Relaxed structures: YZr3N4

One point defect at a time was put into YZr3N4: Zr vacancy (site 1 of 2); H interstitial. The perfect cell has 32 atoms. Its lattice was held, and the atoms relaxed.

A neutral Zr vacancy (site 1 of 2) in YZr3N4 (Cmmm), 32-atom cell, relaxed in r2SCAN:
{"group": "Immm", "cell": {"a": 6.593, "b": 9.302, "c": 13.126}, "sites": [["N", "4g", 0, 0.2544, 0], ["N", "4h", 0, 0.249, 0.5], ["N", "8l", 0, 0.2563, 0.2502], ["N", "8m", 0.2353, 0.5, 0.1226], ["N", "8m", 0.249, 0.5, 0.3663], ["Y", "2a", 0, 0, 0], ["Y", "2c", 0, 0, 0.5], ["Y", "4i", 0, 0, 0.2563], ["Zr", "2d", 0, 0.5, 0], ["Zr", "4j", 0, 0.5, 0.2544], ["Zr", "16o", 0.2453, 0.2599, 0.3776]]}

A neutral Zr vacancy (site 1 of 2) in YZr3N4 (Cmmm), 32-atom cell, relaxed in PBEsol:
{"group": "Immm", "cell": {"a": 6.544, "b": 9.23, "c": 13.026}, "sites": [["N", "4g", 0, 0.2544, 0], ["N", "4h", 0, 0.2497, 0.5], ["N", "8l", 0, 0.256, 0.2502], ["N", "8m", 0.2356, 0.5, 0.1229], ["N", "8m", 0.2482, 0.5, 0.3671], ["Y", "2a", 0, 0, 0], ["Y", "2c", 0, 0, 0.5], ["Y", "4i", 0, 0, 0.2558], ["Zr", "2d", 0, 0.5, 0], ["Zr", "4j", 0, 0.5, 0.2542], ["Zr", "16o", 0.2457, 0.2589, 0.3773]]}

A neutral H interstitial in YZr3N4 (Cmmm), 32-atom cell, relaxed in r2SCAN:
{"group": "Imm2", "cell": {"a": 6.593, "b": 13.126, "c": 9.302}, "sites": [["H", "2b", 0, 0.5, 0.8646], ["N", "4c", 0.2271, 0, 0.5081], ["N", "4c", 0.2391, 0.5, 0.5022], ["N", "4d", 0, 0.1225, 0.256], ["N", "4d", 0, 0.1245, 0.7451], ["N", "4d", 0, 0.3643, 0.7379], ["N", "4d", 0, 0.3748, 0.2543], ["N", "8e", 0.2387, 0.2491, 0.4993], ["Y", "4d", 0, 0.1254, 0.0009], ["Y", "4d", 0, 0.3759, 0.9986], ["Zr", "4c", 0.2438, 0.5, 0.7505], ["Zr", "4c", 0.2494, 0.5, 0.2517], ["Zr", "4d", 0, 0.1245, 0.5011], ["Zr", "4d", 0, 0.3748, 0.4999], ["Zr", "8e", 0.2492, 0.2485, 0.7496]]}

A neutral H interstitial in YZr3N4 (Cmmm), 32-atom cell, relaxed in PBEsol:
{"group": "Imm2", "cell": {"a": 6.544, "b": 13.026, "c": 9.23}, "sites": [["H", "2b", 0, 0.5, 0.8657], ["N", "4c", 0.2281, 0, 0.5073], ["N", "4c", 0.2389, 0.5, 0.5017], ["N", "4d", 0, 0.1228, 0.2558], ["N", "4d", 0, 0.1245, 0.7451], ["N", "4d", 0, 0.3656, 0.7386], ["N", "4d", 0, 0.3749, 0.2545], ["N", "8e", 0.2387, 0.2494, 0.4994], ["Y", "4d", 0, 0.1253, 0.0007], ["Y", "4d", 0, 0.3756, 0.999], ["Zr", "4c", 0.245, 0.5, 0.7506], ["Zr", "4c", 0.2498, 0.5, 0.2512], ["Zr", "4d", 0, 0.1247, 0.501], ["Zr", "4d", 0, 0.3747, 0.4999], ["Zr", "8e", 0.2492, 0.2488, 0.7496]]}
